Relaxed structures: CsYbSe2

In CsYbSe2, every Cs atom was replaced by Na, K, Rb or Tl. Each began in the structure of CsYbSe2, and the atoms and the lattice relaxed within its symmetry.

CsYbSe2 (P63/mmc), relaxed in HSE06 (VASP):
{"group": "P6_3/mmc", "cell": {"a": 4.172, "c": 16.601}, "sites": [["Cs", "2c", "1/3", "2/3", 0.25], ["Se", "4f", "1/3", "2/3", 0.5913], ["Yb", "2a", 0, 0, 0]]}

CsYbSe2 (P63/mmc), relaxed in PBEsol (VASP):
{"group": "P6_3/mmc", "cell": {"a": 4.122, "c": 16.402}, "sites": [["Cs", "2c", "1/3", "2/3", 0.25], ["Se", "4f", "1/3", "2/3", 0.5926], ["Yb", "2a", 0, 0, 0]]}

CsYbSe2 (P63/mmc), relaxed in r2SCAN (VASP):
{"group": "P6_3/mmc", "cell": {"a": 4.167, "c": 16.665}, "sites": [["Cs", "2c", "1/3", "2/3", 0.25], ["Se", "4f", "1/3", "2/3", 0.5912], ["Yb", "2a", 0, 0, 0]]}

NaYbSe2 (P63/mmc), relaxed in HSE06 (VASP):
{"group": "P6_3/mmc", "cell": {"a": 4.039, "c": 14.195}, "sites": [["Na", "2c", "1/3", "2/3", 0.25], ["Se", "4f", "1/3", "2/3", 0.6108], ["Yb", "2a", 0, 0, 0]]}

NaYbSe2 (P63/mmc), relaxed in r2SCAN (VASP):
{"group": "P6_3/mmc", "cell": {"a": 4.04, "c": 14.144}, "sites": [["Na", "2c", "1/3", "2/3", 0.25], ["Se", "4f", "1/3", "2/3", 0.6115], ["Yb", "2a", 0, 0, 0]]}

KYbSe2 (P63/mmc), relaxed in r2SCAN (VASP):
{"group": "P6_3/mmc", "cell": {"a": 4.115, "c": 15.283}, "sites": [["K", "2c", "1/3", "2/3", 0.25], ["Se", "4f", "1/3", "2/3", 0.601], ["Yb", "2a", 0, 0, 0]]}

RbYbSe2 (P63/mmc), relaxed in r2SCAN (VASP):
{"group": "P6_3/mmc", "cell": {"a": 4.143, "c": 15.892}, "sites": [["Rb", "2c", "1/3", "2/3", 0.25], ["Se", "4f", "1/3", "2/3", 0.5963], ["Yb", "2a", 0, 0, 0]]}

TlYbSe2 (P63/mmc), relaxed in r2SCAN (VASP):
{"group": "P6_3/mmc", "cell": {"a": 4.082, "c": 15.569}, "sites": [["Se", "4f", "1/3", "2/3", 0.6], ["Tl", "2c", "1/3", "2/3", 0.25], ["Yb", "2a", 0, 0, 0]]}

TlYbSe2 (P63/mmc), held on the lattice of CsYbSe2, relaxed in HSE06 (VASP):
{"group": "P6_3/mmc", "cell": {"a": 4.172, "c": 16.601}, "sites": [["Se", "4f", "1/3", "2/3", 0.5945], ["Tl", "2c", "1/3", "2/3", 0.25], ["Yb", "2a", 0, 0, 0]]}

TlYbSe2 (P63/mmc), held on the lattice of CsYbSe2, relaxed in PBEsol (VASP):
{"group": "P6_3/mmc", "cell": {"a": 4.122, "c": 16.402}, "sites": [["Se", "4f", "1/3", "2/3", 0.5965], ["Tl", "2c", "1/3", "2/3", 0.25], ["Yb", "2a", 0, 0, 0]]}

TlYbSe2 (P63/mmc), held on the lattice of CsYbSe2, relaxed in r2SCAN (VASP):
{"group": "P6_3/mmc", "cell": {"a": 4.168, "c": 16.663}, "sites": [["Se", "4f", "1/3", "2/3", 0.5947], ["Tl", "2c", "1/3", "2/3", 0.25], ["Yb", "2a", 0, 0, 0]]}
